Relaxed structures: Sr2ZnPBi

Hydrostatic pressure was applied to Sr2ZnPBi. The atoms and the lattice relaxed at each pressure.

Sr2ZnPBi (Cmc21), relaxed in PBEsol (VASP):
{"group": "Cmc2_1", "cell": {"a": 4.398, "b": 16.198, "c": 7.903}, "sites": [["Bi", "4a", 0, 0.4174, 0.2897], ["P", "4a", 0, 0.1574, 0.2372], ["Sr", "4a", 0, 0.0301, 0.5012], ["Sr", "4a", 0, 0.2326, 0.8928], ["Zn", "4a", 0, 0.4069, 0.6632]]}

Sr2ZnPBi (Cmc21), relaxed in SOGGA11 (VASP):
{"group": "Cmc2_1", "cell": {"a": 4.511, "b": 16.794, "c": 8.207}, "sites": [["Bi", "4a", 0, 0.4256, 0.3027], ["P", "4a", 0, 0.1591, 0.232], ["Sr", "4a", 0, 0.0394, 0.5043], ["Sr", "4a", 0, 0.2282, 0.8855], ["Zn", "4a", 0, 0.4065, 0.6595]]}

Sr2ZnPBi (Cmc21), at 2 GPa, relaxed in r2SCAN (VASP):
{"group": "Cmc2_1", "cell": {"a": 4.396, "b": 16.156, "c": 7.863}, "sites": [["Bi", "4a", 0, 0.4166, 0.2881], ["P", "4a", 0, 0.1574, 0.2389], ["Sr", "4a", 0, 0.0293, 0.5016], ["Sr", "4a", 0, 0.2328, 0.8937], ["Zn", "4a", 0, 0.4063, 0.6618]]}

Sr2ZnPBi (Cmc21), at 2 GPa, relaxed in PBEsol (VASP):
{"group": "Cmc2_1", "cell": {"a": 4.353, "b": 15.896, "c": 7.769}, "sites": [["Bi", "4a", 0, 0.4129, 0.2833], ["P", "4a", 0, 0.156, 0.2387], ["Sr", "4a", 0, 0.0272, 0.5], ["Sr", "4a", 0, 0.2369, 0.9001], ["Zn", "4a", 0, 0.4072, 0.6621]]}

Sr2ZnPBi (Cmc21), at 2 GPa, relaxed in SOGGA11 (VASP):
{"group": "Cmc2_1", "cell": {"a": 4.46, "b": 16.421, "c": 8.056}, "sites": [["Bi", "4a", 0, 0.4222, 0.2983], ["P", "4a", 0, 0.1589, 0.2333], ["Sr", "4a", 0, 0.0375, 0.5038], ["Sr", "4a", 0, 0.231, 0.889], ["Zn", "4a", 0, 0.407, 0.6597]]}

Sr2ZnPBi (Cmc21), at 4 GPa, relaxed in r2SCAN (VASP):
{"group": "Cmc2_1", "cell": {"a": 4.361, "b": 15.879, "c": 7.755}, "sites": [["Bi", "4a", 0, 0.4132, 0.2836], ["P", "4a", 0, 0.1563, 0.2393], ["Sr", "4a", 0, 0.0273, 0.5005], ["Sr", "4a", 0, 0.2361, 0.8986], ["Zn", "4a", 0, 0.408, 0.6622]]}

Sr2ZnPBi (Cmc21), at 4 GPa, relaxed in PBEsol (VASP):
{"group": "Cmc2_1", "cell": {"a": 4.315, "b": 15.654, "c": 7.657}, "sites": [["Bi", "4a", 0, 0.4096, 0.2783], ["P", "4a", 0, 0.1555, 0.2402], ["Sr", "4a", 0, 0.025, 0.4987], ["Sr", "4a", 0, 0.2397, 0.9054], ["Zn", "4a", 0, 0.4074, 0.6614]]}

Sr2ZnPBi (Cmc21), at 4 GPa, relaxed in SOGGA11 (VASP):
{"group": "Cmc2_1", "cell": {"a": 4.42, "b": 16.104, "c": 7.922}, "sites": [["Bi", "4a", 0, 0.4183, 0.2932], ["P", "4a", 0, 0.1582, 0.235], ["Sr", "4a", 0, 0.0349, 0.503], ["Sr", "4a", 0, 0.2342, 0.8944], ["Zn", "4a", 0, 0.4073, 0.6585]]}

Sr2ZnPBi (Cmc21), at 8 GPa, relaxed in r2SCAN (VASP):
{"group": "Cmc2_1", "cell": {"a": 4.294, "b": 15.499, "c": 7.572}, "sites": [["Bi", "4a", 0, 0.4085, 0.2767], ["P", "4a", 0, 0.1555, 0.2419], ["Sr", "4a", 0, 0.024, 0.4989], ["Sr", "4a", 0, 0.2403, 0.9064], ["Zn", "4a", 0, 0.4074, 0.6601]]}

Sr2ZnPBi (Cmc21), at 8 GPa, relaxed in PBEsol (VASP):
{"group": "Cmc2_1", "cell": {"a": 4.248, "b": 15.298, "c": 7.48}, "sites": [["Bi", "4a", 0, 0.4059, 0.2724], ["P", "4a", 0, 0.1555, 0.2429], ["Sr", "4a", 0, 0.0224, 0.497], ["Sr", "4a", 0, 0.2424, 0.9105], ["Zn", "4a", 0, 0.4074, 0.6612]]}

Sr2ZnPBi (Cmc21), at 8 GPa, relaxed in SOGGA11 (VASP):
{"group": "Cmc2_1", "cell": {"a": 4.356, "b": 15.599, "c": 7.707}, "sites": [["Bi", "4a", 0, 0.4118, 0.284], ["P", "4a", 0, 0.1573, 0.2384], ["Sr", "4a", 0, 0.0303, 0.5009], ["Sr", "4a", 0, 0.2394, 0.9044], ["Zn", "4a", 0, 0.4073, 0.6564]]}
